Computed properties of ScTi6W (P-6m2)

This crystal was modelled from ScTi6Nb (P-6m2; itself made from ZrNi3 by substitution) by replacing Nb by W.

Structure relaxed by PBEsol in the program Quantum ESPRESSO. Also run on that structure: r2SCAN+rVV10 (VASP). Relaxed separately: the machine-learned potential PET-OMAD-S and LDA (VASP).

Computing times, on virtual CPUs of a shared server
Method | k-points | One run
PBEsol (Quantum ESPRESSO) | 7×7×8 | 3.3 min on 8 CPUs
LDA (VASP) | 7×7×8 | not given
r2SCAN+rVV10 (VASP) | 7×7×8 | not given
PET-OMAD-S | n/a | under 1 s on 1 CPU
One run is the wall time to compute the 8-atom cell from scratch, at fixed geometry with those k-points, plus any analysis of its bands, orbitals and charges, which differs between methods.

A machine-learned potential finds that this structure, once disturbed, distorts and gains at least 6 meV per atom. The density of states is a broadened average over interpolated bands, and can be 20% or more from the value at the Fermi level itself.

The crystal is hexagonal (P-6m2). Its primitive cell in JSON:
{"lattice_angstrom": [[5.0219, 0.0, -2.8994], [-5.0219, 0.0, -2.8994], [0.0, 4.6749, 0.0]], "species": ["Sc", "Ti", "Ti", "Ti", "Ti", "Ti", "Ti", "W"], "fractional": [[0.6667, 0.3333, 0.5], [0.1698, 0.3395, 0.5], [0.8383, 0.1617, 0.0], [0.8383, 0.6765, 0.0], [0.1698, 0.8302, 0.5], [0.6605, 0.8302, 0.5], [0.3235, 0.1617, 0.0], [0.3333, 0.6667, 0.0]]}

Property | Method and value
Formation energy (eV/atom) | PBEsol gives 0.108, PET-OMAD-S gives 0.115, LDA gives 0.103
Volume per atom (Å³) | PBEsol gives 17.02, PET-OMAD-S gives 17.01, LDA gives 16.45
Bulk modulus (GPa) | PET-OMAD-S gives 120
Density of states at E_F (states/eV per atom) | PBEsol gives 1.30, r2SCAN+rVV10 gives 1.16, LDA gives 1.30

It has no band gap in PBEsol, and the states at the Fermi level are mainly Ti d.

At 0 K, PET-OMAD-S finds no imaginary vibration in a supercell of 64 atoms. In PBEsol it is unstable against its elements.